Relaxed structures: HfNbAl6

One point defect at a time was put into HfNbAl6: Al vacancy (next to 8 Al, 2 Hf and 2 Nb); Nb-on-Hf antisite. The perfect cell has 48 atoms. Its lattice was held, and the atoms relaxed.

A neutral Al vacancy (next to 8 Al, 2 Hf and 2 Nb) in HfNbAl6 (C2/m), 48-atom cell, relaxed in PBE:
47
Lattice="-1.6393 5.8364 -7.1291 -1.6393 -5.8364 -7.1291 -9.6117 0 -0.0003" pbc="T T T"
Al -6.075 0 -13.385
Al -8.855 0 -12.491
Al -6.862 -1.951 -11.61
Al -11.667 0 -11.604
Al -6.862 1.951 -11.61
Hf -9.672 -1.936 -10.687
Hf -4.853 0 -10.683
Hf -9.672 1.936 -10.687
Al -2.826 -1.927 -9.756
Al -7.67 0 -9.78
Al -2.826 1.927 -9.756
Al -10.5 -3.86 -8.876
Al -5.678 -1.943 -8.869
Al -5.678 1.943 -8.869
Al -10.5 3.86 -8.876
Al -3.645 -3.889 -8.001
Al -8.483 -1.928 -8.012
Al -3.567 0 -8.006
Al -8.483 1.928 -8.012
Al -3.645 3.889 -8.001
Nb -6.449 -3.898 -7.123
Nb -1.653 -1.979 -7.103
Nb -6.456 0 -7.132
Nb -1.653 1.979 -7.103
Nb -6.449 3.898 -7.123
Al -9.244 -3.892 -6.261
Al -4.434 -1.936 -6.264
Al -9.294 0 -6.324
Al -4.434 1.936 -6.264
Al -9.244 3.892 -6.261
Al -2.386 -3.896 -5.374
Al -7.222 -1.943 -5.393
Al -2.375 0 -5.421
Al -7.222 1.943 -5.393
Al -2.386 3.896 -5.374
Al -10.027 -1.944 -4.482
Al -5.229 0 -4.482
Al -10.027 1.944 -4.482
Hf -3.218 -1.938 -3.571
Hf -8.033 0 -3.557
Hf -3.218 1.938 -3.571
Al -6.032 -1.946 -2.648
Al -1.219 0 -2.649
Al -6.032 1.946 -2.648
Al -4.052 0 -1.745
Al -6.816 0 -0.869
Nb -9.61 0 -0.008

A neutral Nb-on-Hf antisite in HfNbAl6 (C2/m), 48-atom cell, relaxed in PBE:
{"group": "C2/m", "cell": {"a": 14.63, "b": 11.673, "c": 9.612, "beta": 102.95}, "sites": [["Al", "4i", 0.0632, 0.5, 0.8113], ["Al", "4i", 0.0639, 0, 0.3133], ["Al", "4i", 0.1273, 0, 0.6285], ["Al", "4i", 0.1279, 0.5, 0.1288], ["Al", "4i", 0.188, 0.5, 0.4383], ["Al", "4i", 0.1885, 0, 0.9375], ["Al", "8j", 0.0635, 0.3342, 0.3142], ["Al", "8j", 0.0637, 0.1672, 0.813], ["Al", "8j", 0.1259, 0.3352, 0.6266], ["Al", "8j", 0.1278, 0.1668, 0.1279], ["Al", "8j", 0.1886, 0.3336, 0.9376], ["Al", "8j", 0.1887, 0.1669, 0.4378], ["Hf", "2a", 0, 0, 0], ["Hf", "4g", 0, 0.3339, 0], ["Hf", "4h", 0, 0.1665, 0.5], ["Nb", "2d", 0, 0.5, 0.5], ["Nb", "4i", 0.2499, 0.5, 0.7498], ["Nb", "8j", 0.2498, 0.167, 0.7493]]}
